Crystal record: Ca2NbSnO6 (P4/mmm)

Ca2NbSnO6 was derived from Pb2TiSnO6 (P4/mmm; itself made from PbTiO3 by substitution) by replacing Ti by Hf, then replacing Hf by Nb, then replacing Pb by Ca.

We optimised the atoms and lattice with plane-wave PBEsol in VASP, keeping the symmetry. For comparison we relaxed it with the machine-learned potential SevenNet-0.

Computing times, on virtual CPUs of a shared server
Method | k-points | One run
PBEsol (VASP) | 7×7×4 | 2.8 min on 1 CPU
SevenNet-0 | n/a | under 1 s on 1 CPU
One run is the wall time to compute the 10-atom cell from scratch, at fixed geometry with those k-points, plus any analysis of its bands, orbitals and charges, which differs between methods.

A machine-learned potential finds that this structure, once disturbed, distorts and gains at least 148 meV per atom. The density of states is a broadened average over interpolated bands, and can be 20% or more from the value at the Fermi level itself.

The crystal is tetragonal (P4/mmm). Its primitive cell in fractional coordinates:
a, b, c = 4.003, 4.003, 8.068 Å; α, β, γ = 90°, 90°, 90°
O 0.5 0 0
O 0.5 0.5 0.7477
O 0 0.5 0
O 0.5 0 0.5
O 0.5 0.5 0.2523
O 0 0.5 0.5
Nb 0.5 0.5 0.5
Sn 0.5 0.5 0
Ca 0 0 0.7498
Ca 0 0 0.2502

Property | Method and value
Formation energy (eV/atom) | PBEsol gives −2.495, SevenNet-0 gives −2.393
Volume per atom (Å³) | PBEsol gives 12.93, SevenNet-0 gives 13.50
Density of states at E_F (states/eV per atom) | PBEsol gives 0.32

It has no band gap in PBEsol, and the states at the Fermi level are mainly Nb d.

At 0 K, SevenNet-0 finds it unstable, with imaginary vibration at the zone centre (down to 125i cm⁻¹).